Relaxed structures: PtOF2

Sheets with different numbers of (010) layers were taken from layered PtOF2, stacked as in the bulk. Indices refer to the conventional cell of the ordered crystal (Pca21). Each sheet stands free in vacuum, and its atoms and in-plane lattice relaxed.

PtOF2 (Pca21), relaxed in HSE06+D3 (VASP):
{"group": "Pca2_1", "cell": {"a": 4.907, "b": 7.578, "c": 4.943}, "sites": [["F", "4a", 0.1535, 0.6234, 0.3778], ["F", "4a", 0.166, 0.2598, 0.3264], ["O", "4a", 0.1541, 0.9322, 0.1511], ["Pt", "4a", 0.0069, 0.8397, 0.4949]]}

PtOF2 (Pca21), relaxed in rVV10 (our DFT code):
{"group": "Pca2_1", "cell": {"a": 4.989, "b": 7.563, "c": 5.048}, "sites": [["F", "4a", 0.156, 0.6159, 0.3793], ["F", "4a", 0.1651, 0.2684, 0.3296], ["O", "4a", 0.1391, 0.9236, 0.1421], ["Pt", "4a", 0.0079, 0.837, 0.4992]]}

PtOF2 (Pca21), relaxed in r2SCAN+D3(BJ) (our DFT code):
{"group": "Pca2_1", "cell": {"a": 4.904, "b": 7.519, "c": 4.947}, "sites": [["F", "4a", 0.154, 0.6204, 0.3766], ["F", "4a", 0.1651, 0.2645, 0.329], ["O", "4a", 0.1467, 0.9283, 0.1472], ["Pt", "4a", 0.0071, 0.8384, 0.4974]]}

A sheet of PtOF2 (Pca21), 1 layer, relaxed in HSE06+D3 (VASP):
16
Lattice="4.9476 0 0 0 4.9002 0 0 0 18.8104" pbc="T T F"
F 1.872 0.744 6.542
F 4.346 1.706 6.542
F 1.612 3.262 7.427
F 4.086 4.088 7.427
Pt 2.448 0.035 8.187
Pt 4.921 2.415 8.187
O 0.748 0.755 8.89
O 3.222 1.695 8.89
O 0.748 3.205 9.92
O 3.222 4.146 9.92
Pt 2.448 2.485 10.623
Pt 4.921 4.866 10.623
F 1.612 0.812 11.384
F 4.086 1.638 11.384
F 1.872 3.194 12.269
F 4.346 4.156 12.269

A sheet of PtOF2 (Pca21), 1 layer, relaxed in rVV10 (our DFT code):
16
Lattice="5.0485 0 0 0 4.9824 0 0 0 18.8104" pbc="T T F"
F 1.913 0.771 6.496
F 4.438 1.72 6.496
F 1.663 3.313 7.362
F 4.187 4.161 7.362
Pt 2.521 0.04 8.169
Pt 5.045 2.451 8.169
O 0.72 0.693 8.829
O 3.244 1.799 8.829
O 0.72 3.184 9.981
O 3.244 4.29 9.981
Pt 2.521 2.532 10.641
Pt 5.045 4.942 10.641
F 1.663 0.822 11.448
F 4.187 1.669 11.448
F 1.913 3.262 12.314
F 4.438 4.211 12.314

A sheet of PtOF2 (Pca21), 1 layer, relaxed in r2SCAN+D3(BJ) (our DFT code):
16
Lattice="4.9482 0 0 0 4.8999 0 0 0 18.8104" pbc="T T F"
F 1.861 0.751 6.548
F 4.335 1.699 6.548
F 1.627 3.259 7.405
F 4.102 4.091 7.405
Pt 2.462 0.036 8.187
Pt 4.936 2.414 8.187
O 0.731 0.72 8.868
O 3.205 1.73 8.868
O 0.731 3.17 9.942
O 3.205 4.18 9.942
Pt 2.462 2.486 10.624
Pt 4.936 4.864 10.624
F 1.627 0.809 11.406
F 4.102 1.641 11.406
F 1.861 3.201 12.263
F 4.335 4.149 12.263

A sheet of PtOF2 (Pca21), 2 layers, relaxed in HSE06+D3 (VASP):
32
Lattice="4.9456 0 0 0 4.9019 0 0 0 26.3726" pbc="T T F"
F 1.869 0.745 6.506
F 4.342 1.706 6.506
F 1.611 3.264 7.389
F 4.083 4.089 7.389
Pt 2.446 0.035 8.151
Pt 4.919 2.416 8.151
O 0.746 0.755 8.852
O 3.219 1.696 8.852
O 0.75 3.207 9.882
O 3.222 4.146 9.882
Pt 2.448 2.485 10.584
Pt 4.92 4.868 10.584
F 1.614 0.812 11.339
F 4.087 1.638 11.339
F 1.872 3.201 12.227
F 4.345 4.151 12.227
F 1.872 0.751 14.146
F 4.345 1.7 14.146
F 1.614 3.263 15.033
F 4.087 4.089 15.033
Pt 2.448 0.034 15.788
Pt 4.92 2.417 15.788
O 0.75 0.756 16.491
O 3.222 1.695 16.491
O 0.746 3.206 17.52
O 3.219 4.147 17.52
Pt 2.446 2.486 18.222
Pt 4.919 4.867 18.222
F 1.611 0.813 18.984
F 4.083 1.638 18.984
F 1.869 3.196 19.866
F 4.342 4.157 19.866

A sheet of PtOF2 (Pca21), 2 layers, relaxed in rVV10 (our DFT code):
32
Lattice="5.0475 0 0 0 4.9853 0 0 0 26.3726" pbc="T T F"
F 1.912 0.771 6.487
F 4.436 1.722 6.487
F 1.661 3.315 7.354
F 4.185 4.163 7.354
Pt 2.519 0.04 8.161
Pt 5.043 2.452 8.161
O 0.715 0.691 8.818
O 3.239 1.801 8.818
O 0.719 3.186 9.973
O 3.243 4.292 9.973
Pt 2.521 2.532 10.63
Pt 5.045 4.946 10.63
F 1.665 0.822 11.429
F 4.189 1.67 11.429
F 1.917 3.27 12.304
F 4.441 4.208 12.304
F 1.917 0.777 14.069
F 4.441 1.715 14.069
F 1.665 3.315 14.944
F 4.189 4.163 14.944
Pt 2.521 0.04 15.742
Pt 5.045 2.453 15.742
O 0.719 0.693 16.4
O 3.243 1.8 16.4
O 0.715 3.184 17.555
O 3.239 4.294 17.555
Pt 2.519 2.533 18.212
Pt 5.043 4.945 18.212
F 1.661 0.823 19.019
F 4.185 1.67 19.019
F 1.912 3.263 19.885
F 4.436 4.215 19.885

A sheet of PtOF2 (Pca21), 2 layers, relaxed in r2SCAN+D3(BJ) (our DFT code):
32
Lattice="4.9477 0 0 0 4.902 0 0 0 26.3726" pbc="T T F"
F 1.86 0.751 6.562
F 4.334 1.7 6.562
F 1.626 3.261 7.419
F 4.099 4.092 7.419
Pt 2.46 0.036 8.201
Pt 4.934 2.415 8.201
O 0.727 0.718 8.879
O 3.2 1.733 8.879
O 0.732 3.172 9.955
O 3.206 4.181 9.955
Pt 2.462 2.486 10.635
Pt 4.936 4.867 10.635
F 1.63 0.809 11.409
F 4.104 1.642 11.409
F 1.865 3.206 12.275
F 4.339 4.147 12.275
F 1.865 0.755 14.097
F 4.339 1.696 14.097
F 1.63 3.26 14.963
F 4.104 4.093 14.963
Pt 2.462 0.035 15.737
Pt 4.936 2.416 15.737
O 0.732 0.721 16.417
O 3.206 1.73 16.417
O 0.727 3.169 17.494
O 3.2 4.184 17.494
Pt 2.46 2.487 18.171
Pt 4.934 4.866 18.171
F 1.626 0.81 18.954
F 4.099 1.641 18.954
F 1.86 3.202 19.811
F 4.334 4.151 19.811
